Tetragonal IrCoZn2 from first principles

This crystal was modelled from IrCoGa2 (P4/mmm) by replacing Ga by Zn.

We optimised the atoms and lattice with plane-wave r2SCAN in VASP, keeping the symmetry. We then ran all-electron WC (FLEUR) on the result. For comparison we relaxed it with PBEsol (VASP) and the machine-learned potential MACE-MPA-0.

Computing times, on virtual CPUs of a shared Intel Xeon server
Method | k-points | One run
r2SCAN (VASP) | 13×13×7 | not given
PBEsol (VASP) | 13×13×7 | not given
WC (FLEUR) | 13×13×7 | 7 min on 2 CPUs
rSCAN (VASP) | 13×13×7 | not given
r2SCAN+SOC (VASP) | 13×13×7 | not given
TASK (VASP) | 13×13×7 | not given
MACE-MPA-0 | n/a | under 1 s on 1 CPU
PBEsol+DMFT (w2dynamics) | 18×18×8 | not given
One run is the wall time to compute the 4-atom cell from scratch, at fixed geometry with those k-points, plus any analysis of its bands, orbitals and charges, which differs between methods. DMFT's k-points and times are for primitive cells, which can have fewer atoms, and one run covers its bands and all the iterations of its loop.

r2SCAN tends to overstate a metal's moments. The Fermi velocity is from interpolated bands, which at times puts it 10 to 20% too low. The density of states is a broadened average over interpolated bands, and can be 20% or more from the value at the Fermi level itself. Bulk IrCoZn2 was computed with parallel spins. At its relaxed geometry under PBEsol, the lower of two antiparallel starts ends within 15 meV per magnetic atom, so the true order is left open. That test may not hold for r2SCAN, which finds much larger moments.

{"space_group": "P4/mmm (No. 123)", "abc_angstrom": [2.902, 2.902, 6.157], "angles": [90, 90, 90], "sites": [["Co", "1a", 0, 0, 0], ["Zn", "2h", 0.5, 0.5, 0.2419], ["Ir", "1b", 0, 0, 0.5]]}

At 0 K, MACE-MPA-0 finds it unstable, with imaginary vibration in a supercell of 16 atoms (down to 57i cm⁻¹).

Property | r2SCAN | PBEsol | MACE-MPA-0 | WC
Spin moment per atom (μB) | 0.35 | 0.23 | n/a | 0.25
Volume per atom (Å³) | 12.97 | 12.48 | 13.11 | n/a
Bulk modulus (GPa) | n/a | n/a | 167 | n/a
Density of states at E_F (states/eV per atom) | 0.50 | 1.19 | n/a | 1.22
Mean Fermi velocity (10⁵ m/s) | 5.0 | 2.7 | n/a | 2.6

It has no band gap in r2SCAN, and the states at the Fermi level are mainly Ir d and Co d. Dynamical mean-field theory (PBEsol+DMFT in w2dynamics; U = 7.3 eV and J = 0.88 eV on Co d) describes the paramagnet at 600 K. Such results depend on U and J. The paramagnet is a Fermi liquid. It has a mass enhancement of 2.4 and unscreened d moments of up to 0.8 μB.